Relaxed structures: Ba2TlNbO6

The crystal structure of Ba2TlNbO6 was changed from I4/m to C2/m, Fm-3m or R-3. The composition was held, and the atoms and the lattice relaxed within each structure's symmetry.

Ba2TlNbO6 (I4/m), relaxed in HSE06 (VASP):
{"group": "I4/m", "cell": {"a": 5.917, "c": 8.441}, "sites": [["Ba", "4d", 0, 0.5, 0.25], ["Nb", "2b", 0, 0, 0.5], ["O", "4e", 0, 0, 0.2657], ["O", "8h", 0.2042, 0.7352, 0.5], ["Tl", "2a", 0, 0, 0]]}

Ba2TlNbO6 (C2/m), relaxed in PBEsol (Quantum ESPRESSO):
{"group": "C2/m", "cell": {"a": 10.263, "b": 5.924, "c": 5.972, "beta": 125.42}, "sites": [["Ba", "4i", 0.2498, 0, 0.7475], ["Nb", "2d", 0, 0.5, 0.5], ["O", "4i", 0.2343, 0.5, 0.7842], ["O", "8j", 0.0263, 0.2644, 0.2931], ["Tl", "2a", 0, 0, 0]]}

Ba2TlNbO6 (Fm-3m), unstable to distortion according to a learned potential, relaxed in PBEsol (Quantum ESPRESSO):
{"group": "Fm-3m", "cell": {"a": 8.402}, "sites": [["Ba", "8c", 0.25, 0.25, 0.25], ["Nb", "4b", 0, 0, 0.5], ["O", "24e", 0, 0, 0.2648], ["Tl", "4a", 0, 0, 0]]}

Ba2TlNbO6 (Fm-3m), unstable to distortion according to a learned potential, relaxed in r2SCAN (VASP):
{"group": "Fm-3m", "cell": {"a": 8.435}, "sites": [["Ba", "8c", 0.25, 0.25, 0.25], ["Nb", "4b", 0, 0, 0.5], ["O", "24e", 0, 0, 0.2649], ["Tl", "4a", 0, 0, 0]]}
